Tetragonal BaSnO2Br2 from first principles

BaSnO2Br2 was derived from PbSnO2Br2 (P4mm; itself made from BiOCl by substitution) by replacing Pb by Ba.

Method
We optimised the atoms and lattice with plane-wave r2SCAN+rVV10 in VASP, keeping the symmetry. We then ran the hybrid HSE06 (VASP) on the result.

Computing times, on virtual CPUs of a shared Intel Xeon server
Method | k-points | One run
r2SCAN+rVV10 (VASP) | 9×9×4 | 4.9 min on 1 CPU
SCAN (VASP) | 9×9×4 | 5.6 min on 1 CPU
HSE06 (VASP) | 5×5×2 | 2.1 min on 12 CPUs
One run is the wall time to compute the 6-atom cell from scratch, at fixed geometry with those k-points, plus any analysis of its bands, orbitals and charges, which differs between methods.

A machine-learned potential finds that this structure, once disturbed, distorts and gains at least 207 meV per atom. The formation energy's elemental references include the Br2 molecule.

Structure
The crystal is tetragonal (P4mm). Its primitive cell in extended XYZ format, in Å:
6
Lattice="3.8785 0 0 0 3.8785 0 0 0 8.7193" pbc="T T T"
O 0 1.939 8.413
O 1.939 0 8.413
Br 1.939 1.939 5.739
Br 0 0 3.125
Sn 0 0 7.649
Ba 1.939 1.939 1.538

Ba has 4 Br at 3.17 and 4 O at 2.68 Å; Sn has 4 Br at 3.34 and 4 O at 2.08 Å.

Properties
Method | Band gap (eV) | Formation energy (eV/atom) | Volume per atom (Å³)
r2SCAN+rVV10 | 0.00 | −1.840 | 21.86
HSE06 | 0.63 | n/a | n/a

It has no band gap in r2SCAN+rVV10.